Relaxed structures: GeO2

Biaxial strain was applied to GeO2 in the (11-20) plane. Positive strain is tensile. The atoms and the rest of the lattice relaxed, so that the only stress is the imposed one.

GeO2 (P3221), -0.75% biaxial strain in the (11-20) plane, relaxed in PBE (VASP):
{"group": "C2", "cell": {"a": 8.748, "b": 5.117, "c": 5.723, "beta": 90.0}, "sites": [["Ge", "2a", 0, 0.5448, 0], ["Ge", "4c", 0.2265, 0.227, 0.6657], ["O", "4c", 0.0471, 0.3486, 0.7557], ["O", "4c", 0.1511, 0.7503, 0.0888], ["O", "4c", 0.1967, 0.9017, 0.574]]}

GeO2 (P3221), +0.75% biaxial strain in the (11-20) plane, relaxed in PBE (VASP):
{"group": "C2", "cell": {"a": 8.88, "b": 5.06, "c": 5.809, "beta": 90.0}, "sites": [["Ge", "2a", 0, 0.5446, 0], ["Ge", "4c", 0.2288, 0.2284, 0.6676], ["O", "4c", 0.0521, 0.3471, 0.7611], ["O", "4c", 0.1472, 0.7531, 0.0946], ["O", "4c", 0.2007, 0.8992, 0.5759]]}

GeO2 (P3221), +1.5% biaxial strain in the (11-20) plane, relaxed in PBE (VASP):
{"group": "C2", "cell": {"a": 8.946, "b": 5.032, "c": 5.853, "beta": 90.0}, "sites": [["Ge", "2a", 0, 0.5444, 0], ["Ge", "4c", 0.23, 0.2291, 0.6685], ["O", "4c", 0.0546, 0.3463, 0.764], ["O", "4c", 0.1451, 0.7545, 0.0975], ["O", "4c", 0.2028, 0.8979, 0.5768]]}

GeO2 (P3221), +1.5% biaxial strain in the (11-20) plane, other dimensions held, relaxed in PBE (VASP):
{"group": "C2", "cell": {"a": 8.946, "b": 5.089, "c": 5.853, "beta": 90.0}, "sites": [["Ge", "2a", 0, 0.542, 0], ["Ge", "4c", 0.2303, 0.2298, 0.6677], ["O", "4c", 0.0551, 0.3461, 0.7641], ["O", "4c", 0.1451, 0.7497, 0.0975], ["O", "4c", 0.2019, 0.9034, 0.5736]]}
